Computed properties of KZn2BS3Cl2 (R32)

This crystal was derived from KZn2BO3Cl2 (R32) by replacing O by S.

Method
Structure relaxed by r2SCAN in our DFT code. Also run on that structure: the hybrid HSE06 (VASP). Relaxed separately: PBEsol (our DFT code).

Computing times, on virtual CPUs of a shared AMD EPYC server
Method | k-points | One run
r2SCAN (our DFT code) | 5×5×5 | 49 s on 1 CPU
PBEsol (our DFT code) | 5×5×5 | 27 s on 1 CPU
r2SCAN+D3(BJ)-ATM (our DFT code) | 5×5×5 | 23 s on 1 CPU
HSE06 (VASP) | 3×3×3 | not given
DD-RSH-CAM (our DFT code) | 3×3×3 | 80 s on 1 CPU
HSE06+BSE (VASP) | 6×6×6 | not given
One run is the wall time to compute the 9-atom cell from scratch, at fixed geometry with those k-points, plus any analysis of its bands, orbitals and charges, which differs between methods. One run of DD-RSH-CAM (our DFT code) leaves out the run for its permittivity. The time of a method with +BSE in its name includes its semilocal bands and screening, but not the run whose gap it borrows.

The cell's proportions changed by 55% as it relaxed. A machine-learned potential finds that this structure, once disturbed, distorts and gains at least 27 meV per atom. The formation energy's elemental references include the S8 molecule.

Properties
Method | Band gap (eV) | Formation energy (eV/atom) | Volume per atom (Å³) | Harmonic-mean electron mass (m_e)
r2SCAN | 3.49 | −1.136 | 23.92 | 1.915
HSE06 | 4.28 | n/a | n/a | n/a
PBEsol | 3.03 | −0.963 | 23.73 | 2.185

In r2SCAN the gap is indirect; the valence edge is mainly S p; the conduction edge is mainly B p and S p. LDA in the program VASP disagrees on the volume per atom, giving 21.60 Å³. The hybrid DD-RSH-CAM in our DFT code disagrees on the band gap, giving 5.53 eV. N12 in the program VASP has no result, as it relaxes the crystal to another structure. The machine-learned potential SevenNet-0 has no result, as it relaxes the crystal to another structure. Excitons were added by the Bethe-Salpeter equation (HSE06+BSE, in VASP), on r2SCAN bands moved rigidly to the gap of HSE06. In tests, such excitons' binding energies lay 10 to 90% above those of published calculations. The ions are held still. In a polar crystal their screening weakens the real binding, at times severalfold if it is well under 1 eV. The equation's k-mesh and limited bands can put its refractive index 5% off, or 10% near the absorption edge. HSE06's gap is often 1 to 3 eV too narrow in a wide-gap crystal, and about 1 eV in a thin film, which puts the excitons too low by as much, and an index up to 15% too high. In HSE06+BSE, the lowest direct exciton's binding energy is 0.77 eV, the lowest bright exciton's energy is 3.58 eV and the mean refractive index at 589 nm is 2.13. The binding energy counts from the smallest direct gap, and that exciton is bright.

Stability
At 0 K, r2SCAN finds it unstable, with imaginary vibration at the zone centre (down to 30i cm⁻¹).

Structure
The crystal is trigonal (R32). Its primitive cell in POSCAR format:
KZn2BS3Cl2
1.0
-6.0551 0 0
-3.0276 5.2439 0
0 -3.4959 -6.7797
B S Cl K Zn
1 3 2 1 2
Direct
0.5 0 0.5
0.2014 0.2986 0.5
0.7986 0 0.5
0.5 0.7014 0.5
0.3209 0.3582 0.0373
0.6791 0.6418 0.9627
0 0 0
0.2124 0.5751 0.3627
0.7876 0.4249 0.6373